Relaxed structures: AgHg2InSe4

The Ag and Hg atoms of AgHg2InSe4 were arranged in different patterns on the sites that they share. All patterns used one cell of 16 atoms with 6 of these sites, and the atoms and the lattice relaxed.

AgHg2InSe4 (Fmm2), relaxed in r2SCAN (VASP):
{"group": "Fmm2", "cell": {"a": 8.73, "b": 8.733, "c": 12.119}, "sites": [["Ag", "4a", 0, 0, 0.9999], ["Hg", "8b", 0.25, 0.25, 0.25], ["In", "4a", 0, 0, 0.5], ["Se", "8c", 0, 0.2477, 0.621], ["Se", "8d", 0.2477, 0, 0.3791]]}

AgHg2InSe4 (Fmm2), relaxed in PBEsol (VASP):
{"group": "Fmm2", "cell": {"a": 8.639, "b": 8.642, "c": 12.072}, "sites": [["Ag", "4a", 0, 0, 0], ["Hg", "8b", 0.25, 0.25, 0.25], ["In", "4a", 0, 0, 0.5], ["Se", "8c", 0, 0.2493, 0.1209], ["Se", "8d", 0.2493, 0, 0.8791]]}

AgHg2InSe4 (Fmm2), relaxed in GAM (VASP):
{"group": "Fmm2", "cell": {"a": 9.035, "b": 9.04, "c": 12.493}, "sites": [["Ag", "4a", 0, 0, 0.9997], ["Hg", "8b", 0.25, 0.25, 0.2501], ["In", "4a", 0, 0, 0.5001], ["Se", "8c", 0, 0.2435, 0.6208], ["Se", "8d", 0.2434, 0, 0.3792]]}

AgHg2InSe4 (C2), relaxed in r2SCAN (VASP):
{"group": "C2", "cell": {"a": 8.66, "b": 12.316, "c": 6.122, "beta": 134.98}, "sites": [["Ag", "2b", 0, 0.2499, 0.5], ["Hg", "2a", 0, 0.0002, 0], ["Hg", "2b", 0, 0.7502, 0.5], ["In", "2a", 0, 0.4998, 0], ["Se", "4c", 0.241, 0.3752, 0.4891], ["Se", "4c", 0.2476, 0.6247, 0.0066]]}

AgHg2InSe4 (C2), relaxed in PBEsol (VASP):
{"group": "C2", "cell": {"a": 8.595, "b": 12.193, "c": 6.078, "beta": 134.98}, "sites": [["Ag", "2b", 0, 0.2498, 0.5], ["Hg", "2a", 0, 0.0002, 0], ["Hg", "2b", 0, 0.7502, 0.5], ["In", "2a", 0, 0.4998, 0], ["Se", "4c", 0.2409, 0.3739, 0.4919], ["Se", "4c", 0.2495, 0.1261, 0.9904]]}

AgHg2InSe4 (Ama2), relaxed in PBEsol (VASP):
{"group": "Ama2", "cell": {"a": 8.59, "b": 8.601, "c": 12.191}, "sites": [["Ag", "4a", 0, 0, 0.505], ["Hg", "4a", 0, 0, 0.9937], ["Hg", "4b", 0.25, 0.2332, 0.7509], ["In", "4b", 0.25, 0.256, 0.2495], ["Se", "4b", 0.25, 0.0008, 0.1279], ["Se", "4b", 0.25, 0.4927, 0.12], ["Se", "8c", 0.0042, 0.2407, 0.3765]]}

AgHg2InSe4 (Ama2), relaxed in GAM (VASP):
{"group": "Ama2", "cell": {"a": 8.929, "b": 8.96, "c": 12.754}, "sites": [["Ag", "4a", 0, 0, 0.503], ["Hg", "4a", 0, 0, 0.9953], ["Hg", "4b", 0.25, 0.2279, 0.7514], ["In", "4b", 0.25, 0.2553, 0.2493], ["Se", "4b", 0.25, 0.0042, 0.1303], ["Se", "4b", 0.25, 0.4877, 0.1239], ["Se", "8c", 0.008, 0.2452, 0.3735]]}

AgHg2InSe4 (P1), relaxed in PBEsol (VASP):
16
Lattice="-3.0516 3.0509 6.0627 3.0466 -3.0418 6.0556 6.104 6.0984 0.0021" pbc="T T T"
In 3.03 3.063 0.055
Se 1.584 1.468 1.476
Se 4.61 4.592 1.454
Ag 3.009 0.001 3.036
Hg 3.101 6.088 3.034
Hg 6.063 3.14 3.146
Se 4.563 1.45 4.527
Se 1.573 -1.487 4.57
Se -1.53 1.555 4.589
Se 1.478 4.588 4.557
Ag 3.058 -2.997 6.049
In 0.023 -0.008 6.005
Hg 3.061 3.001 6.073
Se 1.438 1.535 7.593
Se 4.573 4.636 7.584
Hg 3.057 -0.073 8.969

AgHg2InSe4 (P1), relaxed in GAM (VASP):
16
Lattice="-3.188 3.189 6.3049 3.1812 -3.1736 6.2938 6.372 6.3653 0.0044" pbc="T T T"
In 3.166 3.205 0.059
Se 1.677 1.607 1.517
Se 4.755 4.76 1.525
Ag 3.149 -0.008 3.138
Hg 3.223 6.363 3.168
Hg 6.316 3.301 3.281
Se 4.809 1.512 4.742
Se 1.578 -1.531 4.765
Se -1.55 1.574 4.768
Se 1.519 4.825 4.774
In 6.39 6.345 6.246
Ag 3.204 -3.134 6.285
Hg 3.205 3.126 6.316
Se 1.5 1.552 7.841
Se 4.794 4.865 7.868
Hg 3.198 -0.076 9.319
